Relaxed structures: Nb2CSb

In Nb2CSb, one Sb atom in 13 was replaced by Ge or Sn. All runs used one cell of 52 atoms, in which the atoms and the lattice relaxed.

Nb2CSb (R-3m), relaxed in r2SCAN:
{"group": "R-3m", "cell": {"a": 3.328, "c": 20.192}, "sites": [["C", "3a", 0, 0, 0], ["Nb", "6c", 0, 0, 0.2795], ["Sb", "3b", 0, 0, 0.5]]}

Nb2CSb (R-3m), relaxed in PBEsol:
{"group": "R-3m", "cell": {"a": 3.262, "c": 20.419}, "sites": [["C", "3a", 0, 0, 0], ["Nb", "6c", 0, 0, 0.2788], ["Sb", "3b", 0, 0, 0.5]]}

Nb2CSb (R-3m), relaxed in r2SCAN+D3(BJ):
{"group": "R-3m", "cell": {"a": 3.294, "c": 20.23}, "sites": [["C", "3a", 0, 0, 0], ["Nb", "6c", 0, 0, 0.2788], ["Sb", "3b", 0, 0, 0.5]]}

Nb2CSb (R-3m), relaxed in HSE06:
{"group": "R-3m", "cell": {"a": 3.277, "c": 20.37}, "sites": [["C", "3a", 0, 0, 0], ["Nb", "6c", 0, 0, 0.2793], ["Sb", "3b", 0, 0, 0.5]]}

Nb2CSb (R-3m), relaxed in HSEsol:
{"group": "R-3m", "cell": {"a": 3.257, "c": 20.247}, "sites": [["C", "3a", 0, 0, 0], ["Nb", "6c", 0, 0, 0.2791], ["Sb", "3b", 0, 0, 0.5]]}

Ge substituting for Sb in Nb2CSb (R-3m), 1 in 13, relaxed in r2SCAN:
{"group": "R-3", "cell": {"a": 11.912, "c": 20.312}, "sites": [["C", "3a", 0, 0, 0], ["C", "18f", 0.0247, 0.5887, 0.667], ["C", "18f", 0.0514, 0.1797, 0.3334], ["Ge", "3b", 0, 0, 0.5], ["Nb", "6c", 0, 0, 0.279], ["Nb", "18f", 0.0258, 0.5902, 0.3877], ["Nb", "18f", 0.0262, 0.5902, 0.9459], ["Nb", "18f", 0.0509, 0.1775, 0.6117], ["Nb", "18f", 0.0513, 0.1799, 0.0543], ["Sb", "18f", 0.03, 0.591, 0.1666], ["Sb", "18f", 0.0517, 0.1797, 0.8332]]}

Ge substituting for Sb in Nb2CSb (R-3m), 1 in 13, relaxed in PBEsol:
{"group": "R-3", "cell": {"a": 11.729, "c": 20.397}, "sites": [["C", "3b", 0, 0, 0.5], ["C", "18f", 0.0248, 0.436, 0.167], ["C", "18f", 0.0514, 0.8718, 0.8334], ["Ge", "3a", 0, 0, 0], ["Nb", "6c", 0, 0, 0.2214], ["Nb", "18f", 0.0258, 0.4356, 0.8881], ["Nb", "18f", 0.0262, 0.436, 0.4454], ["Nb", "18f", 0.051, 0.8733, 0.1113], ["Nb", "18f", 0.0512, 0.8713, 0.5547], ["Sb", "18f", 0.0299, 0.439, 0.6666], ["Sb", "18f", 0.0516, 0.8719, 0.3332]]}

Ge substituting for Sb in Nb2CSb (R-3m), 1 in 13, relaxed in r2SCAN+D3(BJ):
{"group": "R-3", "cell": {"a": 11.828, "c": 20.262}, "sites": [["C", "3b", 0, 0, 0.5], ["C", "18f", 0.0246, 0.4359, 0.167], ["C", "18f", 0.0514, 0.8717, 0.8334], ["Ge", "3a", 0, 0, 0], ["Nb", "6c", 0, 0, 0.2214], ["Nb", "18f", 0.0258, 0.4355, 0.8881], ["Nb", "18f", 0.0263, 0.4361, 0.4455], ["Nb", "18f", 0.0509, 0.8735, 0.1112], ["Nb", "18f", 0.0512, 0.8713, 0.5547], ["Sb", "18f", 0.0296, 0.4388, 0.6666], ["Sb", "18f", 0.0517, 0.8721, 0.3332]]}

Ge substituting for Sb in Nb2CSb (R-3m), 1 in 13, relaxed in HSE06:
{"group": "R-3", "cell": {"a": 11.788, "c": 20.342}, "sites": [["C", "3a", 0, 0, 0], ["C", "18f", 0.0249, 0.5889, 0.6669], ["C", "18f", 0.0514, 0.1797, 0.3334], ["Ge", "3b", 0, 0, 0.5], ["Nb", "6c", 0, 0, 0.2792], ["Nb", "18f", 0.0258, 0.5901, 0.3876], ["Nb", "18f", 0.0261, 0.5901, 0.946], ["Nb", "18f", 0.051, 0.1778, 0.6119], ["Nb", "18f", 0.0514, 0.1799, 0.0542], ["Sb", "18f", 0.0301, 0.5909, 0.1666], ["Sb", "18f", 0.0516, 0.1797, 0.8331]]}

Ge substituting for Sb in Nb2CSb (R-3m), 1 in 13, relaxed in HSEsol:
{"group": "R-3", "cell": {"a": 11.711, "c": 20.232}, "sites": [["C", "3a", 0, 0, 0], ["C", "18f", 0.0249, 0.5889, 0.6669], ["C", "18f", 0.0514, 0.1797, 0.3334], ["Ge", "3b", 0, 0, 0.5], ["Nb", "6c", 0, 0, 0.2789], ["Nb", "18f", 0.0258, 0.5902, 0.3878], ["Nb", "18f", 0.0262, 0.5901, 0.9457], ["Nb", "18f", 0.051, 0.1778, 0.6116], ["Nb", "18f", 0.0513, 0.1799, 0.0545], ["Sb", "18f", 0.0299, 0.5909, 0.1666], ["Sb", "18f", 0.0516, 0.1797, 0.8331]]}

Sn substituting for Sb in Nb2CSb (R-3m), 1 in 13, relaxed in r2SCAN:
{"group": "R-3", "cell": {"a": 11.934, "c": 20.376}, "sites": [["C", "3b", 0, 0, 0.5], ["C", "18f", 0.0267, 0.4364, 0.1661], ["C", "18f", 0.0512, 0.8717, 0.8326], ["Nb", "6c", 0, 0, 0.2217], ["Nb", "18f", 0.0251, 0.4355, 0.4458], ["Nb", "18f", 0.0251, 0.4353, 0.8878], ["Nb", "18f", 0.0514, 0.8717, 0.1137], ["Nb", "18f", 0.0521, 0.8725, 0.5543], ["Sb", "18f", 0.0288, 0.4382, 0.6667], ["Sb", "18f", 0.0518, 0.872, 0.3332], ["Sn", "3a", 0, 0, 0]]}

Sn substituting for Sb in Nb2CSb (R-3m), 1 in 13, relaxed in PBEsol:
{"group": "R-3", "cell": {"a": 11.747, "c": 20.465}, "sites": [["C", "3b", 0, 0, 0.5], ["C", "18f", 0.0265, 0.4362, 0.1662], ["C", "18f", 0.0513, 0.8717, 0.8329], ["Nb", "6c", 0, 0, 0.2218], ["Nb", "18f", 0.0253, 0.4354, 0.8882], ["Nb", "18f", 0.0253, 0.4357, 0.4454], ["Nb", "18f", 0.0514, 0.8717, 0.1129], ["Nb", "18f", 0.052, 0.8724, 0.5547], ["Sb", "18f", 0.0279, 0.4376, 0.6667], ["Sb", "18f", 0.0517, 0.8719, 0.3331], ["Sn", "3a", 0, 0, 0]]}

Sn substituting for Sb in Nb2CSb (R-3m), 1 in 13, relaxed in r2SCAN+D3(BJ):
{"group": "R-3", "cell": {"a": 11.846, "c": 20.328}, "sites": [["C", "3b", 0, 0, 0.5], ["C", "18f", 0.0267, 0.4364, 0.166], ["C", "18f", 0.0512, 0.8717, 0.8326], ["Nb", "6c", 0, 0, 0.2221], ["Nb", "18f", 0.0251, 0.4352, 0.8883], ["Nb", "18f", 0.0251, 0.4355, 0.4453], ["Nb", "18f", 0.0514, 0.8717, 0.1132], ["Nb", "18f", 0.0521, 0.8725, 0.5547], ["Sb", "18f", 0.0286, 0.4382, 0.6667], ["Sb", "18f", 0.0519, 0.8721, 0.3332], ["Sn", "3a", 0, 0, 0]]}

Sn substituting for Sb in Nb2CSb (R-3m), 1 in 13, relaxed in HSE06:
{"group": "R-3", "cell": {"a": 11.806, "c": 20.411}, "sites": [["C", "3b", 0, 0, 0.5], ["C", "18f", 0.0267, 0.4363, 0.166], ["C", "18f", 0.0513, 0.8716, 0.8327], ["Nb", "6c", 0, 0, 0.2215], ["Nb", "18f", 0.0251, 0.4355, 0.4459], ["Nb", "18f", 0.0251, 0.4354, 0.8878], ["Nb", "18f", 0.0514, 0.8716, 0.1136], ["Nb", "18f", 0.0523, 0.8726, 0.5542], ["Sb", "18f", 0.0285, 0.438, 0.6667], ["Sb", "18f", 0.0517, 0.8719, 0.3331], ["Sn", "3a", 0, 0, 0]]}

Sn substituting for Sb in Nb2CSb (R-3m), 1 in 13, relaxed in HSEsol:
{"group": "R-3", "cell": {"a": 11.73, "c": 20.293}, "sites": [["C", "3b", 0, 0, 0.5], ["C", "18f", 0.0267, 0.4363, 0.166], ["C", "18f", 0.0513, 0.8717, 0.8328], ["Nb", "6c", 0, 0, 0.2217], ["Nb", "18f", 0.0251, 0.4355, 0.4456], ["Nb", "18f", 0.0252, 0.4353, 0.888], ["Nb", "18f", 0.0514, 0.8716, 0.1133], ["Nb", "18f", 0.0522, 0.8725, 0.5545], ["Sb", "18f", 0.0283, 0.4379, 0.6667], ["Sb", "18f", 0.0517, 0.872, 0.3331], ["Sn", "3a", 0, 0, 0]]}
